Relaxed structures: Ge2N2O

One point defect at a time was put into Ge2N2O: N vacancy; O vacancy; O interstitial. The perfect cell has 30 atoms. Its lattice was held, and the atoms relaxed.

A neutral N vacancy in Ge2N2O (Cmc21), 30-atom cell, spin-polarized, relaxed in PBEsol (GPAW):
29
Lattice="-4.6875 2.8977 -5.1428 4.6875 2.8977 -5.1428 0 -5.7953 -5.1428" pbc="T T T"
Ge 1.699 -0.92 -12.241
Ge -1.546 -0.929 -12.094
O 0.099 -1.594 -11.82
N -2.779 -2.184 -11.486
N 1.938 0.753 -11.511
N 2.859 -2.113 -11.436
Ge -1.725 0.855 -9.951
Ge -3.081 -2.036 -9.674
Ge 1.607 0.912 -9.7
Ge 3.045 -1.981 -9.603
O -0.087 1.435 -9.49
N -1.967 -0.736 -8.977
N -2.754 2.129 -8.981
N 2.698 2.17 -8.899
N 2.75 -3.608 -8.776
N 1.929 -0.71 -8.847
Ge -1.632 -0.89 -7.165
Ge -3.044 1.966 -7.167
Ge 3.07 2.034 -7.099
Ge 1.649 -0.827 -6.996
O -0.002 -1.439 -6.667
N -1.906 0.75 -6.371
N 1.853 0.892 -6.307
Ge -1.631 0.894 -4.559
Ge 1.641 0.944 -4.466
O 0 -4.372 -3.995
O -0.017 1.431 -4.028
N -2.755 2.123 -3.769
O 0.004 -1.498 -1.576

A neutral O vacancy in Ge2N2O (Cmc21), 30-atom cell, relaxed in PBEsol (GPAW):
29
Lattice="-4.6875 2.8977 -5.1428 4.6875 2.8977 -5.1428 0 -5.7953 -5.1428" pbc="T T T"
Ge -1.682 -0.877 -12.245
Ge 1.682 -0.877 -12.245
O 0 -1.149 -11.697
N -2.725 -2.193 -11.47
N 2.725 -2.193 -11.47
Ge -3.039 -1.991 -9.662
Ge 3.039 -1.991 -9.662
Ge -1.672 0.9 -9.737
Ge 1.672 0.9 -9.737
O 0 1.477 -9.46
N -1.887 -0.744 -8.914
N 1.887 -0.744 -8.914
N -2.771 2.132 -8.903
N 2.771 2.132 -8.903
Ge -1.331 -0.896 -7.138
Ge 1.331 -0.896 -7.138
Ge -3.038 1.943 -7.092
Ge 3.038 1.943 -7.092
N -2.459 -2.176 -6.345
N 2.459 -2.176 -6.345
N -1.858 0.722 -6.338
N 1.858 0.722 -6.338
Ge -1.627 0.894 -4.522
Ge 1.627 0.894 -4.522
O 0 -4.326 -4.106
O 0 1.447 -4.027
N -2.783 2.129 -3.778
N 2.783 2.129 -3.778
O 0 -1.477 -1.494

A neutral O interstitial in Ge2N2O (Cmc21), 30-atom cell, relaxed in PBEsol (GPAW):
31
Lattice="-4.6875 2.8977 -5.1428 4.6875 2.8977 -5.1428 0 -5.7953 -5.1428" pbc="T T T"
Ge -1.641 -0.877 -12.178
Ge 1.431 -1.002 -11.921
N -2.87 -2.093 -11.555
N 1.89 0.734 -11.457
N -1.916 0.796 -11.464
N 2.759 -2.152 -11.393
O -0.179 -1.378 -11.249
Ge -3.023 -1.941 -9.735
Ge -1.578 0.918 -9.661
Ge 3.118 -1.99 -9.598
Ge 1.674 0.942 -9.638
O 0.041 1.463 -9.157
N -2.537 -3.565 -8.986
N 2.839 -3.646 -8.852
N -1.909 -0.736 -8.924
N 1.968 -0.726 -8.883
N -2.731 2.148 -8.908
O 0.953 4.482 -8.471
Ge -1.643 -0.961 -7.13
Ge 1.629 -0.873 -7.08
Ge -3.032 1.994 -7.102
Ge 3.086 2.027 -7.089
O 0 -1.453 -6.638
N -1.89 0.719 -6.384
N 1.949 0.784 -6.331
Ge -1.498 0.889 -4.599
Ge 1.723 0.917 -4.51
O 0.091 1.488 -4.104
O 0.061 -4.344 -4.019
N -1.846 -0.723 -3.766
O 0.023 -1.435 -1.478
